Relaxed structures: AuCu

Films of AuCu with (101) faces were cut to different thicknesses. Each has the bulk's composition, and bare surfaces. The in-plane lattice was held at the bulk's, and all atoms relaxed.

The (101) surface of AuCu (P4/mmm), 6.6 Å film, relaxed in r2SCAN:
6
Lattice="4.59 0 0 0 2.8369 0 0 0 17.4265" pbc="T T F"
Cu 2.869 0 6.522
Au 0.617 1.418 6.465
Cu 1.041 0 8.713
Au 3.336 1.418 8.713
Cu 3.804 0 10.905
Au 1.466 1.418 10.961

The (101) surface of AuCu (P4/mmm), 6.6 Å film, relaxed in PBEsol:
6
Lattice="4.5818 0 0 0 2.7974 0 0 0 17.4265" pbc="T T F"
Cu 2.82 0 6.535
Au 0.571 1.399 6.484
Cu 1.04 0 8.713
Au 3.331 1.399 8.713
Cu 3.841 0 10.892
Au 1.508 1.399 10.943

The (101) surface of AuCu (P4/mmm), 11.1 Å film, relaxed in r2SCAN:
10
Lattice="4.59 0 0 0 2.8369 0 0 0 21.853" pbc="T T F"
Au 0.754 1.418 6.427
Cu 3.011 0 6.515
Cu 1.213 0 8.659
Au 3.506 1.418 8.72
Cu 3.857 0 10.926
Au 1.562 1.418 10.926
Au 4.209 1.418 13.133
Cu 1.912 0 13.194
Cu 0.113 0 15.338
Au 2.37 1.418 15.426

The (101) surface of AuCu (P4/mmm), 11.1 Å film, relaxed in PBEsol:
10
Lattice="4.5818 0 0 0 2.7974 0 0 0 21.853" pbc="T T F"
Cu 2.868 0 6.542
Au 0.616 1.399 6.473
Cu 1.117 0 8.687
Au 3.409 1.399 8.731
Cu 3.85 0 10.926
Au 1.559 1.399 10.926
Au 4.292 1.399 13.122
Cu 2.002 0 13.166
Cu 0.251 0 15.311
Au 2.503 1.399 15.38

The (101) surface of AuCu (P4/mmm), 15.5 Å film, relaxed in r2SCAN:
14
Lattice="4.59 0 0 0 2.8369 0 0 0 26.2795" pbc="T T F"
Au 0.78 1.418 6.375
Cu 3.042 0 6.505
Cu 1.275 0 8.585
Au 3.568 1.418 8.721
Cu 3.836 0 10.949
Au 1.545 1.418 10.858
Cu 2.083 0 13.14
Au 4.378 1.418 13.14
Cu 0.33 0 15.33
Au 2.621 1.418 15.422
Au 0.598 1.418 17.559
Cu 2.891 0 17.694
Cu 1.124 0 19.774
Au 3.386 1.418 19.905

The (101) surface of AuCu (P4/mmm), 15.5 Å film, relaxed in PBEsol:
14
Lattice="4.5818 0 0 0 2.7974 0 0 0 26.2795" pbc="T T F"
Au 0.589 1.399 6.441
Cu 2.846 0 6.536
Cu 1.116 0 8.646
Au 3.407 1.399 8.735
Cu 3.816 0 10.945
Au 1.522 1.399 10.893
Cu 2.079 0 13.14
Au 4.37 1.399 13.14
Cu 0.343 0 15.334
Au 2.636 1.399 15.387
Au 0.752 1.399 17.544
Cu 3.043 0 17.634
Cu 1.313 0 19.743
Au 3.57 1.399 19.838

The (101) surface of AuCu (P4/mmm), 19.9 Å film, relaxed in r2SCAN:
18
Lattice="4.59 0 0 0 2.8369 0 0 0 30.706" pbc="T T F"
Au 0.842 1.418 6.33
Cu 3.112 0 6.496
Cu 1.365 0 8.523
Au 3.654 1.418 8.718
Au 1.509 1.418 10.797
Cu 3.799 0 10.963
Cu 2.119 0 13.066
Au 4.423 1.418 13.145
Cu 0.309 0 15.353
Au 2.604 1.418 15.353
Cu 3.088 0 17.64
Au 0.785 1.418 17.561
Cu 1.409 0 19.743
Au 3.699 1.418 19.909
Au 1.553 1.418 21.988
Cu 3.842 0 22.183
Cu 2.095 0 24.21
Au 4.366 1.418 24.376

The (101) surface of AuCu (P4/mmm), 19.9 Å film, relaxed in PBEsol:
18
Lattice="4.5818 0 0 0 2.7974 0 0 0 30.706" pbc="T T F"
Au 0.769 1.399 6.399
Cu 3.039 0 6.552
Cu 1.327 0 8.575
Au 3.61 1.399 8.763
Au 1.485 1.399 10.833
Cu 3.773 0 10.994
Cu 2.105 0 13.085
Au 4.405 1.399 13.161
Cu 0.308 0 15.353
Au 2.599 1.399 15.353
Au 0.793 1.399 17.545
Cu 3.093 0 17.621
Cu 1.425 0 19.712
Au 3.713 1.399 19.873
Au 1.588 1.399 21.943
Cu 3.872 0 22.131
Cu 2.159 0 24.154
Au 4.429 1.399 24.307
